Crystal record: Zr3Nb2WN6 (P3m1)

Zr3Nb2WN6 was derived from Zr3Nb2MoN6 (P3m1; itself made from NbN by substitution) by replacing Mo by W.

How was it computed?
The geometry is from r2SCAN (our DFT code, 500 eV cutoff) under symmetry constraints. Values from the hybrid HSE06 (our DFT code) follow a separate relaxation.

Computing times, on virtual CPUs of a shared AMD EPYC server
Method | k-points | One run
r2SCAN (our DFT code) | 12×12×2 | 55 s on 1 CPU
r2SCAN+SOC (our DFT code) | 12×12×2 | 2.5 min on 1 CPU
HSE06 (our DFT code) | 11×11×2 | 2.6 min on 4 CPUs
One run is the wall time to compute the 12-atom cell from scratch, at fixed geometry with those k-points, plus any analysis of its bands, orbitals and charges, which differs between methods.

The resistivity is only the part that phonons cause in a perfect, ordered crystal, by the Boltzmann equation with harmonic phonons and no thermal expansion. In tests, half of 74 compounds measured 1.1 to 2 times r2SCAN's value, or 1.2 to 2.1 times PBEsol's, in part from their defects. A quarter measured more, carbides often several times as much, and a few about a third less than was computed. Spin-orbit coupling is left out, and can matter with W: in tests with Ta, W, Re, Ir and Pt, leaving it out put the resistivity 4 to 36% low. With a mean free path under about 3 nm a real metal's resistivity begins to saturate. That is left out, and may be why PBEsol puts titanium's and vanadium's about 25% high. Vanadium's is 60% high in r2SCAN, which makes its coupling too strong. The mean over directions is the inverse of the mean conductivity, and is near a polycrystal's value. HSE06 tends to make a metal's bands too wide and its moments too large, so a GGA is often nearer to measurement.

What does the calculation predict?
Method | Formation energy (eV/atom) | Volume per atom (Å³) | Resistivity from phonons at 300 K (mean over directions), in μΩ cm
r2SCAN | −1.336 | 11.20 | 120
HSE06 | −1.247 | 11.01 | n/a

It has no band gap in r2SCAN. It has none in HSE06 either. PBEsol in our DFT code disagrees on the resistivity from phonons at 300 K (mean over directions), giving 73 μΩ cm. VdW-DF2 in the program VASP disagrees on the volume per atom, giving 12.04 Å³.

What is known of its stability?
At 0 K, r2SCAN finds no imaginary vibration in a supercell of 600 atoms.

Where are the atoms?
The crystal is trigonal (P3m1). Its primitive cell in fractional coordinates:
a, b, c = 3.041, 3.041, 16.779 Å; α, β, γ = 90°, 90°, 120°
N 0 0 0.1681
N 0 0 0.9994
N 0 0 0.5017
N 0 0 0.3396
N 0 0 0.8221
N 0 0 0.6681
Zr 0.6667 0.3333 0.2509
Zr 0.3333 0.6667 0.0838
Zr 0.6667 0.3333 0.9175
Nb 0.6667 0.3333 0.5824
Nb 0.3333 0.6667 0.4181
W 0.3333 0.6667 0.7483